Crystal record: V3IrO8 (P2/m)

V3IrO8 was derived from Ru3IrO8 (P2/m; itself made from RuO2 by substitution) by replacing Ru by V.

Method
The geometry is from LDA (420 eV cutoff) under symmetry constraints. Values from the machine-learned potential PET-OMat-S follow a separate relaxation.

Computing times, on virtual CPUs of a shared Intel Xeon (Granite Rapids) server
Method | k-points | One run
LDA | 7×10×4 | 2 min on 4 CPUs
PET-OMat-S | n/a | under 1 s on 1 CPU
One run is the wall time to compute the 12-atom cell from scratch, at fixed geometry with those k-points, plus any analysis of its bands, orbitals and charges, which differs between methods.

LDA often misses the gap of magnetic compounds like this one. Bulk V3IrO8 was computed with parallel spins. At its relaxed geometry under LDA, the lower of two antiparallel starts ends within 15 meV per magnetic atom, so the true order is left open.

Properties
Property | LDA | PET-OMat-S
Formation energy (eV/atom) | −2.300 | n/a
Spin moment per atom (μB) | 0.14 | n/a
Volume per atom (Å³) | 9.60 | 10.53
Bulk modulus (GPa) | n/a | 222

It has no band gap in LDA, and the states at the Fermi level are mainly V d.

Stability
At 0 K, PET-OMat-S finds no imaginary vibration in a supercell of 48 atoms.

Structure
The crystal is monoclinic (P2/m). Its primitive cell in JSON:
{"lattice_angstrom": [[4.5032, 0.0, -0.005], [0.0, 2.8404, 0.0], [-0.01, 0.0, 9.0108]], "species": ["O", "O", "O", "O", "O", "O", "O", "O", "V", "V", "V", "Ir"], "fractional": [[0.7901, 0.5, 0.1062], [0.1967, 0.5, 0.4009], [0.6982, 0.0, 0.3533], [0.302, 0.0, 0.1547], [0.8033, 0.5, 0.5991], [0.2099, 0.5, 0.8938], [0.698, 0.0, 0.8453], [0.3018, 0.0, 0.6467], [0.5012, 0.5, 0.2515], [0.4988, 0.5, 0.7485], [0.0, 0.0, 0.5], [0.0, 0.0, 0.0]]}